Relaxed structures: ZnSnP2

In ZnSnP2, one Zn atom in 8 was replaced by Hf or Re. All runs used one cell of 32 atoms, in which the atoms and the lattice relaxed.

Hf substituting for Zn in ZnSnP2 (I-42d), 1 in 8, spin-polarized, relaxed in r2SCAN (our DFT code):
{"group": "I-4", "cell": {"a": 8.048, "c": 22.831}, "sites": [["Hf", "2d", 0, 0.5, 0.75], ["P", "8g", 0.0099, 0.7383, 0.1875], ["P", "8g", 0.0111, 0.2375, 0.9379], ["P", "8g", 0.0125, 0.2412, 0.4389], ["P", "8g", 0.0128, 0.743, 0.683], ["Sn", "4e", 0, 0, 0.2502], ["Sn", "4f", 0, 0.5, 0.5014], ["Sn", "8g", 0.2454, 0.2512, 0.1231], ["Zn", "2a", 0, 0, 0], ["Zn", "2b", 0, 0, 0.5], ["Zn", "2c", 0, 0.5, 0.25], ["Zn", "8g", 0.2414, 0.7498, 0.123]]}

Hf substituting for Zn in ZnSnP2 (I-42d), 1 in 8, spin-polarized, relaxed in PBEsol (our DFT code):
{"group": "I-4", "cell": {"a": 8.006, "c": 22.723}, "sites": [["Hf", "2d", 0, 0.5, 0.75], ["P", "8g", 0.0114, 0.7369, 0.1876], ["P", "8g", 0.0128, 0.2363, 0.938], ["P", "8g", 0.0132, 0.2397, 0.4389], ["P", "8g", 0.0148, 0.7423, 0.6827], ["Sn", "4e", 0, 0, 0.2502], ["Sn", "4f", 0, 0.5, 0.5013], ["Sn", "8g", 0.2452, 0.2505, 0.1232], ["Zn", "2a", 0, 0, 0], ["Zn", "2b", 0, 0, 0.5], ["Zn", "2c", 0, 0.5, 0.25], ["Zn", "8g", 0.2409, 0.7493, 0.1228]]}

Hf substituting for Zn in ZnSnP2 (I-42d), 1 in 8, spin-polarized, relaxed in GAM (VASP):
{"group": "I-4", "cell": {"a": 8.129, "c": 23.0}, "sites": [["Hf", "2d", 0, 0.5, 0.75], ["P", "8g", 0.0064, 0.7417, 0.1873], ["P", "8g", 0.0076, 0.2414, 0.938], ["P", "8g", 0.0085, 0.7429, 0.6846], ["P", "8g", 0.009, 0.2438, 0.4385], ["Sn", "4e", 0, 0, 0.25], ["Sn", "4f", 0, 0.5, 0.5008], ["Sn", "8g", 0.2465, 0.2508, 0.1234], ["Zn", "2a", 0, 0, 0], ["Zn", "2b", 0, 0, 0.5], ["Zn", "2c", 0, 0.5, 0.25], ["Zn", "8g", 0.2426, 0.7505, 0.1232]]}

Hf substituting for Zn in ZnSnP2 (I-42d), 1 in 8, spin-polarized, relaxed in r2SCAN+D3(BJ)-ATM (our DFT code):
{"group": "I-4", "cell": {"a": 8.015, "c": 22.741}, "sites": [["Hf", "2d", 0, 0.5, 0.75], ["P", "8g", 0.01, 0.7381, 0.1876], ["P", "8g", 0.0113, 0.2372, 0.9379], ["P", "8g", 0.0128, 0.2411, 0.439], ["P", "8g", 0.013, 0.7433, 0.6829], ["Sn", "4e", 0, 0, 0.2503], ["Sn", "4f", 0, 0.5, 0.5015], ["Sn", "8g", 0.2453, 0.2514, 0.1231], ["Zn", "2a", 0, 0, 0], ["Zn", "2b", 0, 0, 0.5], ["Zn", "2c", 0, 0.5, 0.25], ["Zn", "8g", 0.2413, 0.7497, 0.123]]}

Re substituting for Zn in ZnSnP2 (I-42d), 1 in 8, spin-polarized, relaxed in r2SCAN (our DFT code):
{"group": "I-4", "cell": {"a": 8.008, "c": 22.614}, "sites": [["P", "8g", 0.0091, 0.7394, 0.1874], ["P", "8g", 0.0107, 0.2395, 0.9382], ["P", "8g", 0.0122, 0.2373, 0.4369], ["P", "8g", 0.0158, 0.7258, 0.6892], ["Re", "2d", 0, 0.5, 0.75], ["Sn", "4e", 0, 0, 0.2501], ["Sn", "4f", 0, 0.5, 0.001], ["Sn", "8g", 0.2483, 0.2513, 0.6251], ["Zn", "2a", 0, 0, 0], ["Zn", "2b", 0, 0, 0.5], ["Zn", "2c", 0, 0.5, 0.25], ["Zn", "8g", 0.2453, 0.7527, 0.1245]]}

Re substituting for Zn in ZnSnP2 (I-42d), 1 in 8, spin-polarized, relaxed in PBEsol (our DFT code):
{"group": "I-4", "cell": {"a": 7.971, "c": 22.515}, "sites": [["P", "8g", 0.0098, 0.738, 0.1875], ["P", "8g", 0.0119, 0.2383, 0.9382], ["P", "8g", 0.0136, 0.2358, 0.437], ["P", "8g", 0.0186, 0.7246, 0.689], ["Re", "2d", 0, 0.5, 0.75], ["Sn", "4e", 0, 0, 0.2502], ["Sn", "4f", 0, 0.5, 0.0011], ["Sn", "8g", 0.2475, 0.2514, 0.6252], ["Zn", "2a", 0, 0, 0], ["Zn", "2b", 0, 0, 0.5], ["Zn", "2c", 0, 0.5, 0.25], ["Zn", "8g", 0.2442, 0.7526, 0.1244]]}

Re substituting for Zn in ZnSnP2 (I-42d), 1 in 8, spin-polarized, relaxed in GAM (VASP) (doubtful):
{"group": "I-4", "cell": {"a": 8.082, "c": 22.812}, "sites": [["P", "8g", 0.006, 0.7425, 0.1871], ["P", "8g", 0.0076, 0.2429, 0.9384], ["P", "8g", 0.0088, 0.24, 0.4366], ["P", "8g", 0.0112, 0.7247, 0.6906], ["Re", "2d", 0, 0.5, 0.75], ["Sn", "4e", 0, 0, 0.2495], ["Sn", "4f", 0, 0.5, 0.0013], ["Sn", "8g", 0.2478, 0.7482, 0.8749], ["Zn", "2a", 0, 0, 0], ["Zn", "2b", 0, 0, 0.5], ["Zn", "2c", 0, 0.5, 0.25], ["Zn", "8g", 0.2455, 0.7537, 0.1247]]}

Re substituting for Zn in ZnSnP2 (I-42d), 1 in 8, spin-polarized, relaxed in r2SCAN+D3(BJ)-ATM (our DFT code):
{"group": "I-4", "cell": {"a": 7.975, "c": 22.523}, "sites": [["P", "8g", 0.0093, 0.7392, 0.1875], ["P", "8g", 0.0108, 0.2392, 0.9382], ["P", "8g", 0.0124, 0.2372, 0.437], ["P", "8g", 0.016, 0.7262, 0.689], ["Re", "2d", 0, 0.5, 0.75], ["Sn", "4e", 0, 0, 0.2502], ["Sn", "4f", 0, 0.5, 0.001], ["Sn", "8g", 0.2483, 0.2512, 0.6251], ["Zn", "2a", 0, 0, 0], ["Zn", "2b", 0, 0, 0.5], ["Zn", "2c", 0, 0.5, 0.25], ["Zn", "8g", 0.2453, 0.7526, 0.1245]]}

Re substituting for Zn in ZnSnP2 (I-42d), 1 in 8, spin-polarized, relaxed in HSE06 (our DFT code):
{"group": "I-4", "cell": {"a": 8.027, "c": 22.632}, "sites": [["P", "8g", 0.0075, 0.7409, 0.1872], ["P", "8g", 0.0086, 0.2419, 0.9381], ["P", "8g", 0.01, 0.239, 0.4367], ["P", "8g", 0.0126, 0.7285, 0.6903], ["Re", "2d", 0, 0.5, 0.75], ["Sn", "4e", 0, 0, 0.2493], ["Sn", "4f", 0, 0.5, 0.0012], ["Sn", "8g", 0.248, 0.2514, 0.6253], ["Zn", "2a", 0, 0, 0], ["Zn", "2b", 0, 0, 0.5], ["Zn", "2c", 0, 0.5, 0.25], ["Zn", "8g", 0.247, 0.7529, 0.125]]}
